Cd2AgBiO4 (Pmc21)

Cd2AgBiO4 was derived from Mg2AgBiO4 (Pmc21; itself made from SrZnO2 by substitution) by replacing Mg by Cd.

How was it computed?
We optimised the atoms and lattice with plane-wave PBEsol in VASP, keeping the symmetry. For comparison we relaxed it with the machine-learned potential MACE-MPA-0.

Computing times, on virtual CPUs of a shared server
Method | k-points | One run
PBEsol (VASP) | 10×3×5 | 3.2 min on 6 CPUs
MACE-MPA-0 | n/a | under 1 s on 1 CPU
One run is the wall time to compute the 16-atom cell from scratch, at fixed geometry with those k-points, plus any analysis of its bands, orbitals and charges, which differs between methods.

An atom moved by 1.7 Å as the cell relaxed, so its bonds may not be those that it was built with. A machine-learned potential finds that this structure, once disturbed, distorts and gains at least 64 meV per atom. Spin-orbit coupling is left out of the properties listed below, though the crystal holds Bi. In PBEsol, the conduction edge lies off the points of symmetry and was only roughly located, which at times puts the electron mass 10% or more off.

Where are the atoms?
{"space_group": "Pmc21 (No. 26)", "abc_angstrom": [3.443, 12.289, 6.077], "angles": [90, 90, 90], "sites": [["O", "2b", 0.5, 0.2231, 0.3821], ["O", "2a", 0, 0.2237, 0.9108], ["O", "2b", 0.5, 0.0455, 0.7123], ["O", "2a", 0, 0.4592, 0.1902], ["Cd", "2b", 0.5, 0.3998, 0.3846], ["Cd", "2a", 0, 0.1467, 0.5605], ["Ag", "2a", 0, 0.6153, 0.3092], ["Bi", "2b", 0.5, 0.1283, 0.0504]]}

What does the calculation predict?
Property | Method and value
Band gap (eV) | PBEsol gives 0.63
Formation energy (eV/atom) | PBEsol gives −0.804, MACE-MPA-0 gives −0.917
Volume per atom (Å³) | PBEsol gives 16.07, MACE-MPA-0 gives 17.68
Harmonic-mean electron mass (m_e) | PBEsol gives 0.685

In PBEsol the gap is indirect; the valence edge is mainly O p and Bi s.

What is known of its stability?
At 0 K, MACE-MPA-0 finds it unstable, with imaginary vibration at the zone centre (down to 29i cm⁻¹).